Cubic Cu6PbWSe8 from first principles

This crystal was modelled from Cu6SnWSe8 (F-43m) by replacing Sn by Pb.

Method
r2SCAN: meta-GGA DFT (VASP), gave the structure
HSE06: hybrid DFT (VASP), at the r2SCAN geometry
PBEsol: plane-wave DFT (VASP), relaxed for itself
PET-OMAD-S: machine-learned potential, relaxed for itself

Computing times, on virtual CPUs of a shared Intel Xeon server
Method | k-points | One run
r2SCAN (VASP) | 4×4×4 | not given
r2SCAN (GPAW) | 4×4×4 | 4.3 min on 8 CPUs
PBEsol (VASP) | 4×4×4 | not given
TPSSh (VASP) | 2×2×2 | not given
HSE06 (VASP) | 2×2×2 | not given
PET-OMAD-S | n/a | under 1 s on 1 CPU
One run is the wall time to compute the 16-atom cell from scratch, at fixed geometry with those k-points, plus any analysis of its bands, orbitals and charges, which differs between methods.

Spin-orbit coupling is left out of the properties listed below, though the crystal holds Pb and W. A review of the runs doubts the band gap from TPSSh (VASP), as the run may have ended in a false, metastable or unconverged electronic or spin state. A review of the runs doubts the band gap from TPSSh (VASP), as the k-mesh, or the interpolation on it, may be too coarse.

Structure
The crystal is cubic (F-43m). Its primitive cell in fractional coordinates:
a, b, c = 8.043, 8.043, 8.043 Å; α, β, γ = 60°, 60°, 60°
Cu 0.7524 0.2476 0.2476
Cu 0.7524 0.2476 0.7524
Cu 0.2476 0.7524 0.7524
Cu 0.2476 0.7524 0.2476
Cu 0.7524 0.7524 0.2476
Cu 0.2476 0.2476 0.7524
Se 0.3856 0.3856 0.3856
Se 0.8433 0.3856 0.3856
Se 0.3856 0.3856 0.8433
Se 0.3856 0.8433 0.3856
Se 0.8784 0.8784 0.8784
Se 0.3647 0.8784 0.8784
Se 0.8784 0.8784 0.3647
Se 0.8784 0.3647 0.8784
Pb 0.25 0.25 0.25
W 0 0 0

Pb has 4 Se at 2.67 Å.

Properties
Method | Band gap (eV) | Formation energy (eV/atom) | Volume per atom (Å³) | Bulk modulus (GPa)
r2SCAN | 0.00 | −0.339 | 22.99 | n/a
HSE06 | 0.15 | n/a | n/a | n/a
PBEsol | 0.00 | −0.236 | 22.41 | n/a
PET-OMAD-S | n/a | −0.240 | 22.24 | 51

It has no band gap in r2SCAN.

Stability
At 0 K, PET-OMAD-S finds no imaginary vibration at the zone centre.